Relaxed structures: BeSiP2

In BeSiP2, one Be atom in 16 was replaced by Mg, Cu or Au. All runs used one cell of 64 atoms, in which the atoms and the lattice relaxed.

BeSiP2 (I-42d), relaxed in r2SCAN+SOC:
{"group": "I-42d", "cell": {"a": 5.118, "c": 10.199}, "sites": [["Be", "4a", 0, 0, 0], ["P", "8d", 0.2367, 0.75, 0.125], ["Si", "4b", 0, 0, 0.5]]}

Mg substituting for Be in BeSiP2 (I-42d), 1 in 16, relaxed in r2SCAN:
{"group": "I-4", "cell": {"a": 10.294, "c": 20.472}, "sites": [["Be", "2c", 0, 0.5, 0.25], ["Be", "4e", 0, 0, 0.2499], ["Be", "8g", 0.0008, 0.2506, 0.3748], ["Be", "8g", 0.0008, 0.246, 0.877], ["Be", "8g", 0.2495, 0.7498, 0.4999], ["Mg", "2d", 0, 0.5, 0.75], ["P", "8g", 0.1157, 0.6221, 0.3125], ["P", "8g", 0.1187, 0.1251, 0.3122], ["P", "8g", 0.1192, 0.1247, 0.8124], ["P", "8g", 0.1221, 0.8679, 0.4382], ["P", "8g", 0.1254, 0.3686, 0.4377], ["P", "8g", 0.1254, 0.3695, 0.9374], ["P", "8g", 0.1256, 0.8706, 0.9382], ["P", "8g", 0.1316, 0.6387, 0.8192], ["Si", "2a", 0, 0, 0], ["Si", "2b", 0, 0, 0.5], ["Si", "4f", 0, 0.5, 0.0001], ["Si", "8g", 0.0002, 0.7494, 0.1251], ["Si", "8g", 0.0008, 0.246, 0.6234], ["Si", "8g", 0.2459, 0.7464, 0.2505]]}

Mg substituting for Be in BeSiP2 (I-42d), 1 in 16, relaxed in PBEsol:
{"group": "I-4", "cell": {"a": 10.247, "c": 20.4}, "sites": [["Be", "2b", 0, 0, 0.5], ["Be", "4f", 0, 0.5, 0], ["Be", "8g", 0.0009, 0.7506, 0.6248], ["Be", "8g", 0.0014, 0.7456, 0.1272], ["Be", "8g", 0.2495, 0.2499, 0.7498], ["Mg", "2a", 0, 0, 0], ["P", "8g", 0.114, 0.1221, 0.5625], ["P", "8g", 0.1173, 0.6251, 0.5622], ["P", "8g", 0.1177, 0.6247, 0.0624], ["P", "8g", 0.1218, 0.3663, 0.6882], ["P", "8g", 0.1255, 0.8671, 0.6877], ["P", "8g", 0.1255, 0.868, 0.1876], ["P", "8g", 0.1256, 0.3693, 0.1882], ["P", "8g", 0.1307, 0.1397, 0.0698], ["Si", "2c", 0, 0.5, 0.25], ["Si", "2d", 0, 0.5, 0.75], ["Si", "4e", 0, 0, 0.2502], ["Si", "8g", 0.0001, 0.2494, 0.3751], ["Si", "8g", 0.0007, 0.7457, 0.8733], ["Si", "8g", 0.2457, 0.2463, 0.5005]]}

Mg substituting for Be in BeSiP2 (I-42d), 1 in 16, relaxed in r2SCAN+SOC:
{"group": "I-4", "cell": {"a": 10.294, "c": 20.472}, "sites": [["Be", "2b", 0, 0, 0.5], ["Be", "4f", 0, 0.5, 0.0001], ["Be", "8g", 0.0008, 0.7506, 0.6248], ["Be", "8g", 0.0008, 0.746, 0.127], ["Be", "8g", 0.2495, 0.2498, 0.7499], ["Mg", "2a", 0, 0, 0], ["P", "8g", 0.1157, 0.1222, 0.5625], ["P", "8g", 0.1187, 0.6251, 0.5622], ["P", "8g", 0.1192, 0.6247, 0.0624], ["P", "8g", 0.1221, 0.3679, 0.6882], ["P", "8g", 0.1254, 0.8686, 0.6877], ["P", "8g", 0.1254, 0.8695, 0.1874], ["P", "8g", 0.1256, 0.3706, 0.1882], ["P", "8g", 0.1316, 0.1387, 0.0692], ["Si", "2c", 0, 0.5, 0.25], ["Si", "2d", 0, 0.5, 0.75], ["Si", "4e", 0, 0, 0.2501], ["Si", "8g", 0.0002, 0.2494, 0.3751], ["Si", "8g", 0.0008, 0.746, 0.8734], ["Si", "8g", 0.2459, 0.2464, 0.5005]]}

Mg substituting for Be in BeSiP2 (I-42d), 1 in 16, relaxed in HSE06:
{"group": "I-4", "cell": {"a": 10.268, "c": 20.437}, "sites": [["Be", "2c", 0, 0.5, 0.25], ["Be", "4e", 0, 0, 0.2499], ["Be", "8g", 0.0008, 0.2506, 0.3748], ["Be", "8g", 0.0009, 0.2459, 0.8771], ["Be", "8g", 0.2495, 0.7498, 0.4999], ["Mg", "2d", 0, 0.5, 0.75], ["P", "8g", 0.1152, 0.6221, 0.3125], ["P", "8g", 0.1183, 0.1251, 0.3122], ["P", "8g", 0.1188, 0.1247, 0.8124], ["P", "8g", 0.122, 0.8674, 0.4382], ["P", "8g", 0.1254, 0.3682, 0.4377], ["P", "8g", 0.1254, 0.3691, 0.9375], ["P", "8g", 0.1256, 0.8702, 0.9382], ["P", "8g", 0.1314, 0.639, 0.8194], ["Si", "2a", 0, 0, 0], ["Si", "2b", 0, 0, 0.5], ["Si", "4f", 0, 0.5, 0.0001], ["Si", "8g", 0.0001, 0.7494, 0.1251], ["Si", "8g", 0.0008, 0.2459, 0.6234], ["Si", "8g", 0.2458, 0.7464, 0.2505]]}

Cu substituting for Be in BeSiP2 (I-42d), 1 in 16, relaxed in r2SCAN:
{"group": "I-4", "cell": {"a": 10.243, "c": 20.436}, "sites": [["Be", "2b", 0, 0, 0.5], ["Be", "4f", 0, 0.5, 0.5], ["Be", "8g", 0.0003, 0.7487, 0.1257], ["Be", "8g", 0.0007, 0.7498, 0.6249], ["Be", "8g", 0.2495, 0.2499, 0.7499], ["Cu", "2a", 0, 0, 0], ["P", "8g", 0.1169, 0.1242, 0.5625], ["P", "8g", 0.1184, 0.6251, 0.0623], ["P", "8g", 0.1189, 0.6247, 0.5623], ["P", "8g", 0.1208, 0.1292, 0.0647], ["P", "8g", 0.1239, 0.368, 0.6878], ["P", "8g", 0.1251, 0.8688, 0.1874], ["P", "8g", 0.1253, 0.8681, 0.6876], ["P", "8g", 0.1256, 0.3691, 0.1877], ["Si", "2c", 0, 0.5, 0.25], ["Si", "2d", 0, 0.5, 0.75], ["Si", "4e", 0, 0, 0.2501], ["Si", "8g", 0.0003, 0.2497, 0.3753], ["Si", "8g", 0.0013, 0.7495, 0.8748], ["Si", "8g", 0.2496, 0.2497, 0.5006]]}

Cu substituting for Be in BeSiP2 (I-42d), 1 in 16, relaxed in PBEsol:
{"group": "I-4", "cell": {"a": 10.194, "c": 20.363}, "sites": [["Be", "2b", 0, 0, 0.5], ["Be", "4f", 0, 0.5, 0.5], ["Be", "8g", 0.0004, 0.7484, 0.1258], ["Be", "8g", 0.0008, 0.7498, 0.6248], ["Be", "8g", 0.2494, 0.2499, 0.7498], ["Cu", "2a", 0, 0, 0], ["P", "8g", 0.1153, 0.1242, 0.5625], ["P", "8g", 0.1169, 0.6251, 0.0623], ["P", "8g", 0.1176, 0.6246, 0.5623], ["P", "8g", 0.1191, 0.1294, 0.0648], ["P", "8g", 0.1237, 0.3664, 0.6877], ["P", "8g", 0.1251, 0.8674, 0.1874], ["P", "8g", 0.1253, 0.8665, 0.6876], ["P", "8g", 0.1257, 0.3677, 0.1877], ["Si", "2c", 0, 0.5, 0.25], ["Si", "2d", 0, 0.5, 0.75], ["Si", "4e", 0, 0, 0.2501], ["Si", "8g", 0.0003, 0.2496, 0.3753], ["Si", "8g", 0.0015, 0.7495, 0.8748], ["Si", "8g", 0.2496, 0.2497, 0.5007]]}

Cu substituting for Be in BeSiP2 (I-42d), 1 in 16, relaxed in r2SCAN+SOC:
{"group": "I-4", "cell": {"a": 10.241, "c": 20.442}, "sites": [["Be", "2c", 0, 0.5, 0.25], ["Be", "4e", 0, 0, 0.25], ["Be", "8g", 0.0003, 0.2487, 0.8757], ["Be", "8g", 0.0007, 0.2498, 0.3749], ["Be", "8g", 0.2495, 0.7499, 0.4998], ["Cu", "2d", 0, 0.5, 0.75], ["P", "8g", 0.117, 0.6243, 0.3125], ["P", "8g", 0.1184, 0.1251, 0.8123], ["P", "8g", 0.1189, 0.1247, 0.3123], ["P", "8g", 0.1208, 0.6292, 0.8148], ["P", "8g", 0.1238, 0.868, 0.4378], ["P", "8g", 0.1251, 0.3688, 0.9375], ["P", "8g", 0.1253, 0.3681, 0.4376], ["P", "8g", 0.1256, 0.8691, 0.9377], ["Si", "2a", 0, 0, 0], ["Si", "2b", 0, 0, 0.5], ["Si", "4f", 0, 0.5, 0.0001], ["Si", "8g", 0.0003, 0.7497, 0.1253], ["Si", "8g", 0.0013, 0.2495, 0.6248], ["Si", "8g", 0.2497, 0.7497, 0.2506]]}

Cu substituting for Be in BeSiP2 (I-42d), 1 in 16, relaxed in HSE06:
{"group": "I-4", "cell": {"a": 10.221, "c": 20.4}, "sites": [["Be", "2b", 0, 0, 0.5], ["Be", "4f", 0, 0.5, 0.5], ["Be", "8g", 0.0005, 0.7484, 0.1258], ["Be", "8g", 0.0007, 0.7498, 0.6249], ["Be", "8g", 0.2494, 0.2499, 0.7499], ["Cu", "2a", 0, 0, 0], ["P", "8g", 0.1163, 0.1241, 0.5625], ["P", "8g", 0.118, 0.6251, 0.0623], ["P", "8g", 0.1185, 0.6247, 0.5623], ["P", "8g", 0.1214, 0.1303, 0.0652], ["P", "8g", 0.1237, 0.3675, 0.6878], ["P", "8g", 0.1252, 0.8685, 0.1874], ["P", "8g", 0.1253, 0.8677, 0.6876], ["P", "8g", 0.1257, 0.3688, 0.1878], ["Si", "2c", 0, 0.5, 0.25], ["Si", "2d", 0, 0.5, 0.75], ["Si", "4e", 0, 0, 0.2501], ["Si", "8g", 0.0003, 0.2496, 0.3753], ["Si", "8g", 0.0013, 0.7492, 0.8747], ["Si", "8g", 0.2493, 0.2494, 0.5006]]}

Au substituting for Be in BeSiP2 (I-42d), 1 in 16, relaxed in r2SCAN:
{"group": "I-4", "cell": {"a": 10.256, "c": 20.528}, "sites": [["Au", "2a", 0, 0, 0], ["Be", "2b", 0, 0, 0.5], ["Be", "4f", 0, 0.5, 0.5], ["Be", "8g", 0.0011, 0.7498, 0.6247], ["Be", "8g", 0.0012, 0.7462, 0.1271], ["Be", "8g", 0.2492, 0.2499, 0.7497], ["P", "8g", 0.1161, 0.1235, 0.5625], ["P", "8g", 0.1185, 0.625, 0.0623], ["P", "8g", 0.1194, 0.6243, 0.5622], ["P", "8g", 0.1225, 0.3678, 0.6881], ["P", "8g", 0.1251, 0.8691, 0.1877], ["P", "8g", 0.1254, 0.868, 0.6876], ["P", "8g", 0.1261, 0.3705, 0.1881], ["P", "8g", 0.1265, 0.1362, 0.069], ["Si", "2c", 0, 0.5, 0.25], ["Si", "2d", 0, 0.5, 0.75], ["Si", "4e", 0, 0, 0.2504], ["Si", "8g", 0.0006, 0.2493, 0.3754], ["Si", "8g", 0.001, 0.7477, 0.8736], ["Si", "8g", 0.2485, 0.2487, 0.5005]]}

Au substituting for Be in BeSiP2 (I-42d), 1 in 16, relaxed in PBEsol:
{"group": "I-4", "cell": {"a": 10.206, "c": 20.456}, "sites": [["Au", "2a", 0, 0, 0], ["Be", "2b", 0, 0, 0.5], ["Be", "4f", 0, 0.5, 0.5], ["Be", "8g", 0.0012, 0.7497, 0.6247], ["Be", "8g", 0.0016, 0.7456, 0.1273], ["Be", "8g", 0.2492, 0.25, 0.7497], ["P", "8g", 0.1143, 0.1236, 0.5625], ["P", "8g", 0.117, 0.625, 0.0622], ["P", "8g", 0.118, 0.6243, 0.5621], ["P", "8g", 0.1223, 0.3662, 0.688], ["P", "8g", 0.125, 0.1367, 0.0692], ["P", "8g", 0.1251, 0.8676, 0.1878], ["P", "8g", 0.1255, 0.8664, 0.6875], ["P", "8g", 0.1263, 0.3692, 0.1881], ["Si", "2c", 0, 0.5, 0.25], ["Si", "2d", 0, 0.5, 0.75], ["Si", "4e", 0, 0, 0.2505], ["Si", "8g", 0.0005, 0.2492, 0.3755], ["Si", "8g", 0.0011, 0.7476, 0.8736], ["Si", "8g", 0.2485, 0.2487, 0.5006]]}

Au substituting for Be in BeSiP2 (I-42d), 1 in 16, relaxed in r2SCAN+SOC:
{"group": "I-4", "cell": {"a": 10.26, "c": 20.506}, "sites": [["Au", "2a", 0, 0, 0], ["Be", "2b", 0, 0, 0.5], ["Be", "4f", 0, 0.5, 0.5], ["Be", "8g", 0.0011, 0.7498, 0.6248], ["Be", "8g", 0.0012, 0.7464, 0.1269], ["Be", "8g", 0.2492, 0.2499, 0.7498], ["P", "8g", 0.116, 0.1234, 0.5626], ["P", "8g", 0.1186, 0.6249, 0.0623], ["P", "8g", 0.1193, 0.6244, 0.5622], ["P", "8g", 0.1227, 0.3678, 0.688], ["P", "8g", 0.1251, 0.8691, 0.1877], ["P", "8g", 0.1254, 0.868, 0.6876], ["P", "8g", 0.1261, 0.3704, 0.188], ["P", "8g", 0.1264, 0.1361, 0.0685], ["Si", "2c", 0, 0.5, 0.25], ["Si", "2d", 0, 0.5, 0.75], ["Si", "4e", 0, 0, 0.2503], ["Si", "8g", 0.0005, 0.2493, 0.3753], ["Si", "8g", 0.001, 0.7477, 0.8738], ["Si", "8g", 0.2482, 0.2484, 0.5005]]}

Au substituting for Be in BeSiP2 (I-42d), 1 in 16, relaxed in HSE06:
{"group": "I-4", "cell": {"a": 10.237, "c": 20.467}, "sites": [["Au", "2d", 0, 0.5, 0.75], ["Be", "2c", 0, 0.5, 0.25], ["Be", "4e", 0, 0, 0.25], ["Be", "8g", 0.0011, 0.2499, 0.3748], ["Be", "8g", 0.0014, 0.2461, 0.8771], ["Be", "8g", 0.2492, 0.7499, 0.4998], ["P", "8g", 0.1155, 0.6233, 0.3126], ["P", "8g", 0.1182, 0.1249, 0.8123], ["P", "8g", 0.1188, 0.1245, 0.3121], ["P", "8g", 0.1226, 0.8674, 0.4381], ["P", "8g", 0.1252, 0.3687, 0.9377], ["P", "8g", 0.1254, 0.3676, 0.4376], ["P", "8g", 0.1261, 0.8701, 0.9381], ["P", "8g", 0.1269, 0.6369, 0.819], ["Si", "2a", 0, 0, 0], ["Si", "2b", 0, 0, 0.5], ["Si", "4f", 0, 0.5, 0.0003], ["Si", "8g", 0.0005, 0.7493, 0.1254], ["Si", "8g", 0.0009, 0.2475, 0.6237], ["Si", "8g", 0.248, 0.7483, 0.2505]]}
